Relaxed structures: Ta

The outermost plane of Ta on both faces of a (001) film of Ta was replaced by Ti, Fe or Au. The film has 6 atoms in its cell. They relaxed, at the in-plane lattice that an earlier step gave it.

A (001) film of Ta, about 10 Å thick, relaxed in PBE (VASP):
6
Lattice="3.3188 0 0 0 3.3188 0 0 0 21.2954" pbc="T T F"
Ta 1.659 1.659 6.682
Ta 0 0 8.141
Ta 1.659 1.659 9.778
Ta 0 0 11.517
Ta 1.659 1.659 13.155
Ta 0 0 14.614

A (001) film of Ta, about 10 Å thick, with Ti for the outermost Ta, relaxed in PBE (VASP):
6
Lattice="3.3188 0 0 0 3.3188 0 0 0 20.94" pbc="T T F"
Ti 1.659 1.659 6.482
Ta 0 0 7.98
Ta 1.659 1.659 9.621
Ta 0 0 11.319
Ta 1.659 1.659 12.96
Ti 0 0 14.458

A (001) film of Ta, about 10 Å thick, with Fe for the outermost Ta, spin-polarized, relaxed in PBE (VASP) (doubtful):
6
Lattice="3.3188 0 0 0 3.3188 0 0 0 20.94" pbc="T T F"
Fe 1.659 1.659 6.844
Ta 0 0 7.972
Ta 1.659 1.659 9.679
Ta 0 0 11.261
Ta 1.659 1.659 12.968
Fe 0 0 14.096

A (001) film of Ta, about 10 Å thick, with Au for the outermost Ta, relaxed in PBE (VASP):
6
Lattice="3.3188 0 0 0 3.3188 0 0 0 20.94" pbc="T T F"
Au 1.659 1.659 6.432
Ta 0 0 8.023
Ta 1.659 1.659 9.654
Ta 0 0 11.286
Ta 1.659 1.659 12.917
Au 0 0 14.508
